Relaxed structures: Ba3ZrTi2O9

Biaxial strain was applied to Ba3ZrTi2O9 in the (001) plane. Positive strain is tensile. The atoms and the rest of the lattice relaxed, so that the only stress is the imposed one.

Ba3ZrTi2O9 (Pmm2), +1.2% biaxial strain in the (001) plane, relaxed in r2SCAN (VASP):
{"group": "Pmm2", "cell": {"a": 4.126, "b": 12.246, "c": 4.118}, "sites": [["Ba", "1b", 0, 0.5, 0.0106], ["Ba", "2g", 0, 0.1757, 0.0038], ["O", "1a", 0, 0, 0.4942], ["O", "1c", 0.5, 0, 0.9946], ["O", "1d", 0.5, 0.5, 0.4838], ["O", "2g", 0, 0.337, 0.4914], ["O", "2h", 0.5, 0.1769, 0.4873], ["O", "2h", 0.5, 0.3373, 0.9711], ["Ti", "2h", 0.5, 0.3374, 0.5264], ["Zr", "1c", 0.5, 0, 0.4965]]}

Ba3ZrTi2O9 (Pmm2), +1.2% biaxial strain in the (001) plane, relaxed in PBE (VASP):
{"group": "Pmm2", "cell": {"a": 4.147, "b": 12.296, "c": 4.164}, "sites": [["Ba", "1a", 0, 0, 0.0154], ["Ba", "2g", 0, 0.3244, 0.007], ["O", "1b", 0, 0.5, 0.4925], ["O", "1c", 0.5, 0, 0.481], ["O", "1d", 0.5, 0.5, 0.994], ["O", "2g", 0, 0.1631, 0.49], ["O", "2h", 0.5, 0.1627, 0.967], ["O", "2h", 0.5, 0.3234, 0.4854], ["Ti", "2h", 0.5, 0.1626, 0.5302], ["Zr", "1d", 0.5, 0.5, 0.4975]]}

Ba3ZrTi2O9 (Pmm2), +2.4% biaxial strain in the (001) plane, relaxed in r2SCAN (VASP):
{"group": "Pmm2", "cell": {"a": 4.175, "b": 12.391, "c": 4.081}, "sites": [["Ba", "1b", 0, 0.5, 0.0092], ["Ba", "2g", 0, 0.1762, 0.003], ["O", "1a", 0, 0, 0.4941], ["O", "1c", 0.5, 0, 0.9945], ["O", "1d", 0.5, 0.5, 0.4853], ["O", "2g", 0, 0.3369, 0.4917], ["O", "2h", 0.5, 0.1771, 0.4883], ["O", "2h", 0.5, 0.3374, 0.9731], ["Ti", "2h", 0.5, 0.3373, 0.5242], ["Zr", "1c", 0.5, 0, 0.496]]}

Ba3ZrTi2O9 (Pmm2), +2.4% biaxial strain in the (001) plane, relaxed in PBE (VASP):
{"group": "Pmm2", "cell": {"a": 4.197, "b": 12.442, "c": 4.124}, "sites": [["Ba", "1b", 0, 0.5, 0.0137], ["Ba", "2g", 0, 0.1761, 0.0057], ["O", "1a", 0, 0, 0.4933], ["O", "1c", 0.5, 0, 0.9942], ["O", "1d", 0.5, 0.5, 0.4827], ["O", "2g", 0, 0.3369, 0.4903], ["O", "2h", 0.5, 0.1768, 0.4866], ["O", "2h", 0.5, 0.3374, 0.9691], ["Ti", "2h", 0.5, 0.3373, 0.528], ["Zr", "1c", 0.5, 0, 0.4964]]}

Ba3ZrTi2O9 (Pmm2), +3.6% biaxial strain in the (001) plane, relaxed in r2SCAN (VASP):
{"group": "Pmm2", "cell": {"a": 4.224, "b": 12.536, "c": 4.048}, "sites": [["Ba", "1b", 0, 0.5, 0.0081], ["Ba", "2g", 0, 0.1768, 0.0023], ["O", "1a", 0, 0, 0.494], ["O", "1c", 0.5, 0, 0.9944], ["O", "1d", 0.5, 0.5, 0.4865], ["O", "2g", 0, 0.3369, 0.492], ["O", "2h", 0.5, 0.1775, 0.4891], ["O", "2h", 0.5, 0.3375, 0.9749], ["Ti", "2h", 0.5, 0.3373, 0.5223], ["Zr", "1c", 0.5, 0, 0.4955]]}

Ba3ZrTi2O9 (Pmm2), +3.6% biaxial strain in the (001) plane, relaxed in PBE (VASP):
{"group": "Pmm2", "cell": {"a": 4.246, "b": 12.588, "c": 4.089}, "sites": [["Ba", "1b", 0, 0.5, 0.0126], ["Ba", "2g", 0, 0.1767, 0.0051], ["O", "1a", 0, 0, 0.4934], ["O", "1c", 0.5, 0, 0.9942], ["O", "1d", 0.5, 0.5, 0.4839], ["O", "2g", 0, 0.3368, 0.4904], ["O", "2h", 0.5, 0.1771, 0.4875], ["O", "2h", 0.5, 0.3374, 0.9708], ["Ti", "2h", 0.5, 0.3372, 0.5261], ["Zr", "1c", 0.5, 0, 0.4958]]}

Ba3ZrTi2O9 (Pmm2), +3.6% biaxial strain in the (001) plane, other dimensions held, relaxed in r2SCAN (VASP):
{"group": "Pmm2", "cell": {"a": 4.224, "b": 12.536, "c": 4.159}, "sites": [["Ba", "1b", 0, 0.5, 0.0149], ["Ba", "2g", 0, 0.1764, 0.0066], ["O", "1a", 0, 0, 0.4935], ["O", "1c", 0.5, 0, 0.9945], ["O", "1d", 0.5, 0.5, 0.4832], ["O", "2g", 0, 0.3369, 0.4903], ["O", "2h", 0.5, 0.1772, 0.4872], ["O", "2h", 0.5, 0.3375, 0.9645], ["Ti", "2h", 0.5, 0.3373, 0.5297], ["Zr", "1c", 0.5, 0, 0.4968]]}

Ba3ZrTi2O9 (Pmm2), +3.6% biaxial strain in the (001) plane, other dimensions held, relaxed in PBE (VASP):
{"group": "Pmm2", "cell": {"a": 4.246, "b": 12.588, "c": 4.209}, "sites": [["Ba", "1b", 0, 0.5, 0.0223], ["Ba", "2g", 0, 0.1761, 0.0115], ["O", "1a", 0, 0, 0.4909], ["O", "1c", 0.5, 0, 0.9932], ["O", "1d", 0.5, 0.5, 0.48], ["O", "2g", 0, 0.3368, 0.4881], ["O", "2h", 0.5, 0.1768, 0.485], ["O", "2h", 0.5, 0.3373, 0.96], ["Ti", "2h", 0.5, 0.3372, 0.5331], ["Zr", "1c", 0.5, 0, 0.4981]]}
